Relaxed structures: Sr3HfNb2O9

One point defect at a time was put into Sr3HfNb2O9: Sr vacancy (site 2 of 2); Nb vacancy. The perfect cell has 30 atoms. Its lattice was held, and the atoms relaxed.

Sr3HfNb2O9 (P4/mmm), relaxed in r2SCAN:
{"group": "P4/mmm", "cell": {"a": 4.06, "c": 12.224}, "sites": [["Hf", "1a", 0, 0, 0], ["Nb", "2g", 0, 0, 0.3363], ["O", "1b", 0, 0, 0.5], ["O", "2f", 0, 0.5, 0], ["O", "2g", 0, 0, 0.1694], ["O", "4i", 0, 0.5, 0.3356], ["Sr", "1d", 0.5, 0.5, 0.5], ["Sr", "2h", 0.5, 0.5, 0.1688]]}

Sr3HfNb2O9 (P4/mmm), relaxed in PBEsol:
{"group": "P4/mmm", "cell": {"a": 4.043, "c": 12.17}, "sites": [["Hf", "1a", 0, 0, 0], ["Nb", "2g", 0, 0, 0.3362], ["O", "1b", 0, 0, 0.5], ["O", "2f", 0, 0.5, 0], ["O", "2g", 0, 0, 0.1697], ["O", "4i", 0, 0.5, 0.3357], ["Sr", "1d", 0.5, 0.5, 0.5], ["Sr", "2h", 0.5, 0.5, 0.1688]]}

A neutral Sr vacancy (site 2 of 2) in Sr3HfNb2O9 (P4/mmm), 30-atom cell, relaxed in r2SCAN:
{"group": "I4/mmm", "cell": {"a": 5.741, "c": 24.449}, "sites": [["Hf", "4d", 0, 0.5, 0.25], ["Nb", "8g", 0, 0.5, 0.0809], ["O", "4c", 0, 0.5, 0], ["O", "8f", 0.25, 0.25, 0.25], ["O", "8g", 0, 0.5, 0.1642], ["O", "16m", 0.244, 0.244, 0.0846], ["Sr", "2a", 0, 0, 0], ["Sr", "4e", 0, 0, 0.1648], ["Sr", "4e", 0, 0, 0.3383]]}

A neutral Sr vacancy (site 2 of 2) in Sr3HfNb2O9 (P4/mmm), 30-atom cell, relaxed in PBEsol:
{"group": "I4/mmm", "cell": {"a": 5.717, "c": 24.339}, "sites": [["Hf", "4d", 0, 0.5, 0.25], ["Nb", "8g", 0, 0.5, 0.081], ["O", "4c", 0, 0.5, 0], ["O", "8f", 0.25, 0.25, 0.25], ["O", "8g", 0, 0.5, 0.1642], ["O", "16m", 0.2441, 0.2441, 0.0846], ["Sr", "2a", 0, 0, 0], ["Sr", "4e", 0, 0, 0.1647], ["Sr", "4e", 0, 0, 0.3383]]}

A neutral Nb vacancy in Sr3HfNb2O9 (P4/mmm), 30-atom cell, relaxed in r2SCAN:
29
Lattice="-4.0595 4.0595 0 -4.0595 -4.0595 0 4.0595 0 12.2243" pbc="T T T"
Hf 0 0 0.006
O -4.06 -2.032 0.183
O -6.092 0 0.183
O -2.027 0 0.183
O -4.06 2.032 0.183
Sr -2.03 -2.03 1.924
Sr -2.03 2.03 1.924
O 0 0 2.133
O -4.06 0 2.168
O -4.06 -2.015 4.078
O -6.075 0 4.078
Nb -4.06 0 4.062
O -2.044 0 4.078
Nb 0 0 4.145
O -4.06 2.015 4.078
O 0 0 5.961
O -4.06 0 6.051
Sr -2.03 -2.03 6.36
Sr -2.03 2.03 6.36
O 0 -2.135 8.083
Nb -4.06 0 8.135
O -2.135 0 8.083
O 2.135 0 8.083
O 0 2.135 8.083
Sr -2.03 -2.03 9.845
Sr -2.03 2.03 9.845
O -4.06 0 10.165
O 0 0 10.211
Hf 0 0 12.127

A neutral Nb vacancy in Sr3HfNb2O9 (P4/mmm), 30-atom cell, relaxed in PBEsol:
29
Lattice="-4.0428 4.0428 0 -4.0428 -4.0428 0 4.0428 0 12.1697" pbc="T T T"
Hf 0 0 -0.001
O -4.043 -2.023 0.207
O -6.066 0 0.207
O -2.02 0 0.207
O -4.043 2.023 0.207
Sr -2.021 -2.021 1.903
Sr -2.021 2.021 1.903
O 0 0 2.132
O -4.043 0 2.152
Nb -4.043 0 4.039
O -4.043 -2.007 4.071
O -6.049 0 4.071
O -2.036 0 4.071
Nb 0 0 4.128
O -4.043 2.007 4.071
O -4.043 0 6.031
O 0 0 5.954
Sr -2.021 -2.021 6.319
Sr -2.021 2.021 6.319
O 0 -2.117 8.047
O -2.117 0 8.047
O 2.117 0 8.047
O 0 2.117 8.047
Nb -4.043 0 8.084
Sr -2.021 -2.021 9.763
Sr -2.021 2.021 9.763
O -4.043 0 10.117
O 0 0 10.15
Hf 0 0 12.069
